Relaxed structures: Mn2Co4SiGe

Biaxial strain was applied to Mn2Co4SiGe in the (001) plane. Positive strain is tensile. The atoms and the rest of the lattice relaxed, so that the only stress is the imposed one.

Mn2Co4SiGe (P4/mmm), -2% biaxial strain in the (001) plane, spin-polarized, relaxed in r2SCAN (VASP):
{"group": "P4/mmm", "cell": {"a": 3.902, "c": 5.775}, "sites": [["Co", "4i", 0, 0.5, 0.2433], ["Ge", "1b", 0, 0, 0.5], ["Mn", "1a", 0, 0, 0], ["Mn", "1d", 0.5, 0.5, 0.5], ["Si", "1c", 0.5, 0.5, 0]]}

Mn2Co4SiGe (P4/mmm), -2% biaxial strain in the (001) plane, spin-polarized, relaxed in PBEsol (VASP):
{"group": "P4/mmm", "cell": {"a": 3.881, "c": 5.758}, "sites": [["Co", "4i", 0, 0.5, 0.2434], ["Ge", "1b", 0, 0, 0.5], ["Mn", "1a", 0, 0, 0], ["Mn", "1d", 0.5, 0.5, 0.5], ["Si", "1c", 0.5, 0.5, 0]]}

Mn2Co4SiGe (P4/mmm), -1% biaxial strain in the (001) plane, spin-polarized, relaxed in r2SCAN (VASP):
{"group": "P4/mmm", "cell": {"a": 3.942, "c": 5.709}, "sites": [["Co", "4i", 0, 0.5, 0.2436], ["Ge", "1b", 0, 0, 0.5], ["Mn", "1a", 0, 0, 0], ["Mn", "1d", 0.5, 0.5, 0.5], ["Si", "1c", 0.5, 0.5, 0]]}

Mn2Co4SiGe (P4/mmm), -1% biaxial strain in the (001) plane, spin-polarized, relaxed in PBEsol (VASP):
{"group": "P4/mmm", "cell": {"a": 3.921, "c": 5.687}, "sites": [["Co", "4i", 0, 0.5, 0.2437], ["Ge", "1b", 0, 0, 0.5], ["Mn", "1a", 0, 0, 0], ["Mn", "1d", 0.5, 0.5, 0.5], ["Si", "1c", 0.5, 0.5, 0]]}

Mn2Co4SiGe (P4/mmm), +1% biaxial strain in the (001) plane, spin-polarized, relaxed in r2SCAN (VASP):
{"group": "P4/mmm", "cell": {"a": 4.021, "c": 5.585}, "sites": [["Co", "4i", 0, 0.5, 0.2442], ["Ge", "1b", 0, 0, 0.5], ["Mn", "1a", 0, 0, 0], ["Mn", "1d", 0.5, 0.5, 0.5], ["Si", "1c", 0.5, 0.5, 0]]}

Mn2Co4SiGe (P4/mmm), +1% biaxial strain in the (001) plane, spin-polarized, relaxed in PBEsol (VASP):
{"group": "P4/mmm", "cell": {"a": 4.0, "c": 5.554}, "sites": [["Co", "4i", 0, 0.5, 0.2443], ["Ge", "1b", 0, 0, 0.5], ["Mn", "1a", 0, 0, 0], ["Mn", "1d", 0.5, 0.5, 0.5], ["Si", "1c", 0.5, 0.5, 0]]}

Mn2Co4SiGe (P4/mmm), +2% biaxial strain in the (001) plane, spin-polarized, relaxed in r2SCAN (VASP):
{"group": "P4/mmm", "cell": {"a": 4.061, "c": 5.533}, "sites": [["Co", "4i", 0, 0.5, 0.2445], ["Ge", "1b", 0, 0, 0.5], ["Mn", "1a", 0, 0, 0], ["Mn", "1d", 0.5, 0.5, 0.5], ["Si", "1c", 0.5, 0.5, 0]]}

Mn2Co4SiGe (P4/mmm), +2% biaxial strain in the (001) plane, spin-polarized, relaxed in PBEsol (VASP):
{"group": "P4/mmm", "cell": {"a": 4.039, "c": 5.497}, "sites": [["Co", "4i", 0, 0.5, 0.2446], ["Ge", "1b", 0, 0, 0.5], ["Mn", "1a", 0, 0, 0], ["Mn", "1d", 0.5, 0.5, 0.5], ["Si", "1c", 0.5, 0.5, 0]]}

Mn2Co4SiGe (P4/mmm), +2% biaxial strain in the (001) plane, other dimensions held, spin-polarized, relaxed in r2SCAN (VASP):
{"group": "P4/mmm", "cell": {"a": 4.061, "c": 5.645}, "sites": [["Co", "4i", 0, 0.5, 0.2439], ["Ge", "1b", 0, 0, 0.5], ["Mn", "1a", 0, 0, 0], ["Mn", "1d", 0.5, 0.5, 0.5], ["Si", "1c", 0.5, 0.5, 0]]}

Mn2Co4SiGe (P4/mmm), +2% biaxial strain in the (001) plane, other dimensions held, spin-polarized, relaxed in PBEsol (VASP):
{"group": "P4/mmm", "cell": {"a": 4.039, "c": 5.619}, "sites": [["Co", "4i", 0, 0.5, 0.244], ["Ge", "1b", 0, 0, 0.5], ["Mn", "1a", 0, 0, 0], ["Mn", "1d", 0.5, 0.5, 0.5], ["Si", "1c", 0.5, 0.5, 0]]}
